Relaxed structures: HfMoN2

A uniaxial stress strained HfMoN2 along [010]. Positive strain is tensile. Indices refer to the conventional cell of the ordered crystal (Pnnm). On the hexagonal axes of the simpler crystal in which Mo and Hf aren't told apart, [010] is of the type <0001>. The atoms and the rest of the lattice relaxed, so that the only stress is the imposed one.

HfMoN2 (Pnnm), -1% uniaxial strain along [010], relaxed in PBEsol (VASP):
{"group": "Pnnm", "cell": {"a": 5.039, "b": 5.678, "c": 2.979}, "sites": [["Hf", "2a", 0, 0, 0], ["Mo", "2c", 0, 0.5, 0], ["N", "4g", 0.1613, 0.7495, 0.5]]}

HfMoN2 (Pnnm), -0.5% uniaxial strain along [010], relaxed in PBEsol (VASP):
{"group": "Pnnm", "cell": {"a": 5.033, "b": 5.707, "c": 2.973}, "sites": [["Hf", "2a", 0, 0, 0], ["Mo", "2c", 0, 0.5, 0], ["N", "4g", 0.1614, 0.7494, 0.5]]}

HfMoN2 (Pnnm), +0.5% uniaxial strain along [010], relaxed in PBEsol (VASP):
{"group": "Pnnm", "cell": {"a": 5.023, "b": 5.764, "c": 2.963}, "sites": [["Hf", "2a", 0, 0, 0], ["Mo", "2c", 0, 0.5, 0], ["N", "4g", 0.1617, 0.7492, 0.5]]}

HfMoN2 (Pnnm), +1% uniaxial strain along [010], relaxed in PBEsol (VASP):
{"group": "Pnnm", "cell": {"a": 5.018, "b": 5.793, "c": 2.958}, "sites": [["Hf", "2a", 0, 0, 0], ["Mo", "2c", 0, 0.5, 0], ["N", "4g", 0.1618, 0.7491, 0.5]]}

HfMoN2 (Pnnm), +1% uniaxial strain along [010], other dimensions held, relaxed in PBEsol (VASP):
{"group": "Pnnm", "cell": {"a": 5.028, "b": 5.793, "c": 2.968}, "sites": [["Hf", "2a", 0, 0, 0], ["Mo", "2c", 0, 0.5, 0], ["N", "4g", 0.1617, 0.7492, 0.5]]}
